Trigonal Rb3Cl2Br from first principles

This crystal was modelled from Cs3Cl2Br (P-3m1; itself made from CsCl by substitution) by replacing Cs by Rb.

Structure relaxed by PBE in the program VASP. Also run on that structure: the hybrid PBE0@PBE (GPAW) and r2SCAN (Quantum ESPRESSO). Relaxed separately: the machine-learned potential PET-OMat-S.

Computing times, on virtual CPUs of a shared server
Method | k-points | One run
PBE (VASP) | 5×5×4 | not given
r2SCAN (Quantum ESPRESSO) | 5×5×4 | 2.8 min on 2 CPUs
PBE0@PBE (GPAW) | 3×3×2 | not given
PET-OMat-S | n/a | under 1 s on 1 CPU
One run is the wall time to compute the 6-atom cell from scratch, at fixed geometry with those k-points, plus any analysis of its bands, orbitals and charges, which differs between methods.

The PBE0@PBE k-mesh misses a band edge, which was reached by a step of 0.16 eV along the PBE bands. The formation energy's elemental references include the Br2 molecule.

The crystal is trigonal (P-3m1). Its primitive cell in JSON:
{"lattice_angstrom": [[5.7312, 0.0, 0.0], [-2.8656, 4.9634, 0.0], [0.0, 0.0, 7.1202]], "species": ["Cl", "Cl", "Br", "Rb", "Rb", "Rb"], "fractional": [[0.3333, 0.6667, 0.1625], [0.6667, 0.3333, 0.8375], [0.0, 0.0, 0.5], [0.6667, 0.3333, 0.322], [0.0, 0.0, 0.0], [0.3333, 0.6667, 0.678]]}

Property | Method and value
Band gap (eV) | PBE gives 4.45, PBE0@PBE gives 6.44, r2SCAN gives 5.06
Formation energy (eV/atom) | PBE gives −1.864, PET-OMat-S gives −1.954
Volume per atom (Å³) | PBE gives 33.76, PET-OMat-S gives 33.84
Mean static permittivity | PBE gives 9.6
Bulk modulus (GPa) | PBE gives 15, PET-OMat-S gives 15
Harmonic-mean electron mass (m_e) | PBE gives 0.363, r2SCAN gives 0.364
Harmonic-mean hole mass (m_e) | PBE gives 1.55, r2SCAN gives 1.59

In PBE the gap is indirect; the valence edge is mainly Cl p and Br p.

At 0 K, PBE finds no imaginary vibration at the zone centre.